Relaxed structures: Fe2CoPt2Ni3

One point defect at a time was put into Fe2CoPt2Ni3: Ni-on-Fe antisite (next to 4 Co, 4 Ni and 4 Pt); Fe vacancy (next to 8 Ni and 4 Pt); Ni-on-Pt antisite. The perfect cell has 32 atoms. Its lattice was held, and the atoms relaxed.

Fe2CoPt2Ni3 (P4mm), spin-polarized, relaxed in r2SCAN:
{"group": "P4mm", "cell": {"a": 3.718, "c": 7.129}, "sites": [["Co", "1b", 0.5, 0.5, 0.9863], ["Fe", "1a", 0, 0, 0.5181], ["Fe", "1a", 0, 0, 0.9816], ["Ni", "1b", 0.5, 0.5, 0.5149], ["Ni", "2c", 0, 0.5, 0.7476], ["Pt", "2c", 0, 0.5, 0.2519]]}

A neutral Ni-on-Fe antisite (next to 4 Co, 4 Ni and 4 Pt) in Fe2CoPt2Ni3 (P4mm), 32-atom cell, spin-polarized, relaxed in r2SCAN:
{"group": "I4mm", "cell": {"a": 7.435, "c": 14.259}, "sites": [["Co", "8c", 0.2485, 0.2485, 0.0072], ["Fe", "2a", 0, 0, 0.24], ["Fe", "2a", 0, 0, 0.509], ["Fe", "2a", 0, 0, 0.7409], ["Fe", "4b", 0, 0.5, 0.0087], ["Fe", "4b", 0, 0.5, 0.2414], ["Ni", "2a", 0, 0, 0.0099], ["Ni", "8c", 0.2498, 0.2498, 0.2425], ["Ni", "8d", 0, 0.2498, 0.6258], ["Ni", "8d", 0, 0.2522, 0.126], ["Pt", "8d", 0, 0.2497, 0.3741], ["Pt", "8d", 0, 0.25, 0.8744]]}

A neutral Ni-on-Fe antisite (next to 4 Co, 4 Ni and 4 Pt) in Fe2CoPt2Ni3 (P4mm), 32-atom cell, spin-polarized, relaxed in PBEsol:
{"group": "I4mm", "cell": {"a": 7.374, "c": 14.093}, "sites": [["Co", "8c", 0.2486, 0.2486, 0.0082], ["Fe", "2a", 0, 0, 0.2399], ["Fe", "2a", 0, 0, 0.5091], ["Fe", "2a", 0, 0, 0.7407], ["Fe", "4b", 0, 0.5, 0.009], ["Fe", "4b", 0, 0.5, 0.2409], ["Ni", "2a", 0, 0, 0.0094], ["Ni", "8c", 0.2497, 0.2497, 0.2423], ["Ni", "8d", 0, 0.2491, 0.6246], ["Ni", "8d", 0, 0.2516, 0.1251], ["Pt", "8d", 0, 0.2496, 0.3754], ["Pt", "8d", 0, 0.2502, 0.8748]]}

A neutral Fe vacancy (next to 8 Ni and 4 Pt) in Fe2CoPt2Ni3 (P4mm), 32-atom cell, spin-polarized, relaxed in r2SCAN:
{"group": "I4mm", "cell": {"a": 7.435, "c": 14.259}, "sites": [["Co", "8c", 0.2495, 0.2495, 0.0073], ["Fe", "2a", 0, 0, 0.0108], ["Fe", "2a", 0, 0, 0.5071], ["Fe", "2a", 0, 0, 0.7411], ["Fe", "4b", 0, 0.5, 0.0088], ["Fe", "4b", 0, 0.5, 0.2409], ["Ni", "8c", 0.2478, 0.2478, 0.7425], ["Ni", "8d", 0, 0.2472, 0.1285], ["Ni", "8d", 0, 0.2484, 0.6258], ["Pt", "8d", 0, 0.2481, 0.3717], ["Pt", "8d", 0, 0.25, 0.8744]]}

A neutral Fe vacancy (next to 8 Ni and 4 Pt) in Fe2CoPt2Ni3 (P4mm), 32-atom cell, spin-polarized, relaxed in PBEsol:
{"group": "I4mm", "cell": {"a": 7.374, "c": 14.093}, "sites": [["Co", "8c", 0.2493, 0.2493, 0.0084], ["Fe", "2a", 0, 0, 0.0108], ["Fe", "2a", 0, 0, 0.5073], ["Fe", "2a", 0, 0, 0.7408], ["Fe", "4b", 0, 0.5, 0.0087], ["Fe", "4b", 0, 0.5, 0.241], ["Ni", "8c", 0.2476, 0.2476, 0.7424], ["Ni", "8d", 0, 0.2491, 0.6243], ["Ni", "8d", 0, 0.2491, 0.1265], ["Pt", "8d", 0, 0.2485, 0.3733], ["Pt", "8d", 0, 0.25, 0.8753]]}

A neutral Ni-on-Pt antisite in Fe2CoPt2Ni3 (P4mm), 32-atom cell, spin-polarized, relaxed in r2SCAN:
32
Lattice="0 7.4354 0 -7.4354 0 0 3.7177 3.7177 7.1295" pbc="T T T"
Co -5.576 1.859 0.09
Co -1.859 1.859 0.09
Fe 0 3.718 0.124
Fe -3.718 3.757 0.112
Co -5.543 5.577 0.086
Co -1.893 5.577 0.086
Fe -3.718 7.396 0.112
Fe 0 7.435 0.124
Ni -3.718 1.859 1.795
Ni 0 1.859 1.788
Ni -5.576 3.721 1.8
Ni -1.859 3.721 1.8
Ni -3.718 5.577 1.819
Ni 0 5.577 1.804
Ni -5.576 7.432 1.8
Ni -1.859 7.432 1.8
Fe -3.718 3.715 3.445
Fe -3.718 7.438 3.445
Ni -5.607 1.859 3.469
Ni -1.828 1.859 3.469
Fe 0 3.688 3.453
Ni -5.581 5.577 3.471
Ni -1.854 5.577 3.471
Fe 0 7.465 3.453
Pt -1.812 3.674 5.333
Pt 1.812 3.674 5.333
Pt -3.718 5.577 5.333
Pt 0 5.577 5.336
Pt -1.812 7.479 5.333
Pt 1.812 7.479 5.333
Pt -3.718 9.294 5.333
Ni 0 9.294 5.315

A neutral Ni-on-Pt antisite in Fe2CoPt2Ni3 (P4mm), 32-atom cell, spin-polarized, relaxed in PBEsol:
32
Lattice="0 7.3743 0 -7.3743 0 0 3.6872 3.6872 7.0464" pbc="T T T"
Co -5.536 1.844 0.104
Co -1.838 1.844 0.104
Fe -3.687 3.732 0.113
Fe 0 3.682 0.125
Co -5.498 5.531 0.099
Co -1.876 5.531 0.099
Fe -3.687 7.329 0.113
Fe 0 7.38 0.125
Ni -3.687 1.844 1.754
Ni 0 1.844 1.757
Ni -5.53 3.687 1.762
Ni -1.845 3.687 1.762
Ni -3.687 5.531 1.78
Ni 0 5.531 1.76
Ni -5.53 7.375 1.762
Ni -1.845 7.375 1.762
Ni -5.558 1.844 3.427
Ni -1.817 1.844 3.427
Fe -3.687 3.68 3.397
Fe 0 3.658 3.409
Ni -5.537 5.531 3.424
Ni -1.837 5.531 3.424
Fe -3.687 7.381 3.397
Fe 0 7.404 3.409
Pt -1.8 3.645 5.282
Pt 1.8 3.645 5.282
Pt -3.687 5.531 5.277
Pt 0 5.531 5.291
Pt -1.8 7.416 5.282
Pt 1.8 7.416 5.282
Pt -3.687 9.218 5.287
Ni 0 9.218 5.278
